Relaxed structures: TiMoIrO9

In TiMoIrO9, every Ir atom was replaced by Hf or W. Each began in the structure of TiMoIrO9, and the atoms and the lattice relaxed within its symmetry.

TiMoIrO9 (P4mm), spin-polarized, unstable to distortion according to a learned potential, relaxed in PBEsol:
{"group": "P4mm", "cell": {"a": 3.756, "c": 11.562}, "sites": [["Ir", "1b", 0.5, 0.5, 0.167], ["Mo", "1b", 0.5, 0.5, 0.5103], ["O", "1b", 0.5, 0.5, 0.0105], ["O", "1b", 0.5, 0.5, 0.3232], ["O", "1b", 0.5, 0.5, 0.6597], ["O", "2c", 0, 0.5, 0.1666], ["O", "2c", 0, 0.5, 0.4891], ["O", "2c", 0, 0.5, 0.839], ["Ti", "1b", 0.5, 0.5, 0.8397]]}

TiMoHfO9 (P4mm), spin-polarized, unstable to distortion according to a learned potential, relaxed in PBEsol:
{"group": "P4mm", "cell": {"a": 3.883, "c": 11.808}, "sites": [["Hf", "1b", 0.5, 0.5, 0.1538], ["Mo", "1b", 0.5, 0.5, 0.4972], ["O", "1b", 0.5, 0.5, 0.3475], ["O", "1b", 0.5, 0.5, 0.6625], ["O", "1b", 0.5, 0.5, 0.9838], ["O", "2c", 0, 0.5, 0.1878], ["O", "2c", 0, 0.5, 0.5049], ["O", "2c", 0, 0.5, 0.8221], ["Ti", "1b", 0.5, 0.5, 0.8256]]}

TiMoHfO9 (P4mm), spin-polarized, unstable to distortion according to a learned potential, relaxed in HSE06 (doubtful: it relaxed to a cell whose proportions differ from the given one's by over 8%):
{"group": "P4mm", "cell": {"a": 3.754, "c": 13.601}, "sites": [["Hf", "1b", 0.5, 0.5, 0.1239], ["Mo", "1b", 0.5, 0.5, 0.4887], ["O", "1b", 0.5, 0.5, 0.3676], ["O", "1b", 0.5, 0.5, 0.6773], ["O", "1b", 0.5, 0.5, 0.9795], ["O", "2c", 0, 0.5, 0.1723], ["O", "2c", 0, 0.5, 0.5168], ["O", "2c", 0, 0.5, 0.8179], ["Ti", "1b", 0.5, 0.5, 0.8492]]}

TiMoWO9 (P4mm), spin-polarized, unstable to distortion according to a learned potential, relaxed in PBEsol:
{"group": "P4mm", "cell": {"a": 3.79, "c": 11.651}, "sites": [["Mo", "1b", 0.5, 0.5, 0.5121], ["O", "1b", 0.5, 0.5, 0.0023], ["O", "1b", 0.5, 0.5, 0.3282], ["O", "1b", 0.5, 0.5, 0.6608], ["O", "2c", 0, 0.5, 0.1624], ["O", "2c", 0, 0.5, 0.4949], ["O", "2c", 0, 0.5, 0.8303], ["Ti", "1b", 0.5, 0.5, 0.8463], ["W", "1b", 0.5, 0.5, 0.1752]]}

TiMoWO9 (P4mm), spin-polarized, unstable to distortion according to a learned potential, relaxed in HISS:
{"group": "P4mm", "cell": {"a": 3.758, "c": 11.687}, "sites": [["Mo", "1b", 0.5, 0.5, 0.5151], ["O", "1b", 0.5, 0.5, 0.0025], ["O", "1b", 0.5, 0.5, 0.3257], ["O", "1b", 0.5, 0.5, 0.6591], ["O", "2c", 0, 0.5, 0.1601], ["O", "2c", 0, 0.5, 0.4948], ["O", "2c", 0, 0.5, 0.8308], ["Ti", "1b", 0.5, 0.5, 0.8487], ["W", "1b", 0.5, 0.5, 0.1775]]}

TiMoWO9 (P4mm), spin-polarized, unstable to distortion according to a learned potential, relaxed in HSE06:
{"group": "P4mm", "cell": {"a": 3.772, "c": 11.777}, "sites": [["Mo", "1b", 0.5, 0.5, 0.5149], ["O", "1b", 0.5, 0.5, 0.0021], ["O", "1b", 0.5, 0.5, 0.3254], ["O", "1b", 0.5, 0.5, 0.6588], ["O", "2c", 0, 0.5, 0.1599], ["O", "2c", 0, 0.5, 0.4945], ["O", "2c", 0, 0.5, 0.8317], ["Ti", "1b", 0.5, 0.5, 0.849], ["W", "1b", 0.5, 0.5, 0.1777]]}

TiMoHfO9 (P4mm), held on the lattice of TiMoIrO9, spin-polarized, relaxed in r2SCAN:
{"group": "P4mm", "cell": {"a": 3.751, "c": 11.768}, "sites": [["Hf", "1b", 0.5, 0.5, 0.15], ["Mo", "1b", 0.5, 0.5, 0.4858], ["O", "1b", 0.5, 0.5, 0.344], ["O", "1b", 0.5, 0.5, 0.6672], ["O", "1b", 0.5, 0.5, 0.9855], ["O", "2c", 0, 0.5, 0.1982], ["O", "2c", 0, 0.5, 0.5124], ["O", "2c", 0, 0.5, 0.8047], ["Ti", "1b", 0.5, 0.5, 0.8369]]}

TiMoHfO9 (P4mm), held on the lattice of TiMoIrO9, spin-polarized, relaxed in PBEsol:
{"group": "P4mm", "cell": {"a": 3.756, "c": 11.562}, "sites": [["Hf", "1b", 0.5, 0.5, 0.1526], ["Mo", "1b", 0.5, 0.5, 0.4965], ["O", "1b", 0.5, 0.5, 0.3421], ["O", "1b", 0.5, 0.5, 0.6615], ["O", "1b", 0.5, 0.5, 0.9841], ["O", "2c", 0, 0.5, 0.2019], ["O", "2c", 0, 0.5, 0.5026], ["O", "2c", 0, 0.5, 0.8136], ["Ti", "1b", 0.5, 0.5, 0.8269]]}

TiMoHfO9 (P4mm), held on the lattice of TiMoIrO9, spin-polarized, relaxed in HISS:
{"group": "P4mm", "cell": {"a": 3.699, "c": 12.463}, "sites": [["Hf", "1b", 0.5, 0.5, 0.1431], ["Mo", "1b", 0.5, 0.5, 0.4789], ["O", "1b", 0.5, 0.5, 0.3479], ["O", "1b", 0.5, 0.5, 0.6677], ["O", "1b", 0.5, 0.5, 0.9867], ["O", "2c", 0, 0.5, 0.1946], ["O", "2c", 0, 0.5, 0.5099], ["O", "2c", 0, 0.5, 0.81], ["Ti", "1b", 0.5, 0.5, 0.8468]]}

TiMoHfO9 (P4mm), held on the lattice of TiMoIrO9, spin-polarized, relaxed in HSE06 (doubtful: it relaxed to a cell whose proportions differ from the given one's by over 8%):
{"group": "P4mm", "cell": {"a": 3.698, "c": 12.825}, "sites": [["Hf", "1b", 0.5, 0.5, 0.1364], ["Mo", "1b", 0.5, 0.5, 0.4823], ["O", "1b", 0.5, 0.5, 0.3537], ["O", "1b", 0.5, 0.5, 0.6711], ["O", "1b", 0.5, 0.5, 0.9839], ["O", "2c", 0, 0.5, 0.1894], ["O", "2c", 0, 0.5, 0.5135], ["O", "2c", 0, 0.5, 0.8105], ["Ti", "1b", 0.5, 0.5, 0.8459]]}
